V2Co3Ni3 (Pmmm)

V2Co3Ni3 was built from V2Fe3Ni3 (Pmmm) by replacing Fe by Co.

How was it computed?
Structure relaxed by r2SCAN in the program VASP. Relaxed separately: PBEsol (Quantum ESPRESSO) and the machine-learned potential PET-OMat-S.

Computing times, on virtual CPUs of a shared AMD EPYC server
Method | k-points | One run
r2SCAN (VASP) | 10×10×5 | not given
PBEsol (Quantum ESPRESSO) | 10×10×5 | 9.1 min on 16 CPUs
PET-OMat-S | n/a | under 1 s on 1 CPU
PBEsol+DMFT (w2dynamics) | 10×10×6 | not given
One run is the wall time to compute the 8-atom cell from scratch, at fixed geometry with those k-points, plus any analysis of its bands, orbitals and charges, which differs between methods. DMFT's k-points and times are for primitive cells, which can have fewer atoms, and one run covers its bands and all the iterations of its loop.

r2SCAN tends to overstate a metal's moments. The density of states is a broadened average over interpolated bands, and can be 20% or more from the value at the Fermi level itself. The spins were started parallel, and another order may lie lower.

Where are the atoms?
data_V2Co3Ni3
_symmetry_space_group_name_H-M 'Pmmm'
_symmetry_Int_Tables_number 47
_cell_length_a 3.517
_cell_length_b 3.568
_cell_length_c 6.972
_cell_angle_alpha 90
_cell_angle_beta 90
_cell_angle_gamma 90
loop_
_atom_site_label
_atom_site_fract_x
_atom_site_fract_y
_atom_site_fract_z
V1 0 0 0.2497
Co1 0.5 0 0
Co2 0.5 0 0.5
Co3 0 0.5 0
Ni1 0 0.5 0.5
Ni2 0.5 0.5 0.2496

What is known of its stability?
At 0 K, PET-OMat-S finds no imaginary vibration in a supercell of 64 atoms.

What does the calculation predict?
Formation energy (eV/atom): PBEsol gives −0.207, PET-OMat-S gives −0.185
Spin moment per atom (μB): PBEsol gives 0.08
Volume per atom (Å³): PBEsol gives 10.57, PET-OMat-S gives 11.00
Bulk modulus (GPa): PET-OMat-S gives 215
Density of states at E_F (states/eV per atom): PBEsol gives 0.71

Dynamical mean-field theory (PBEsol+DMFT in w2dynamics; U = 7.3 eV and J = 0.88 eV on Co d; U = 8.5 eV and J = 0.93 eV on Ni d; U = 4.9 eV and J = 0.64 eV on V d) describes the paramagnet at 600 K. Such results depend on U and J. The paramagnet is a Fermi liquid. It has a mass enhancement of 1.6 and no large unscreened d moment.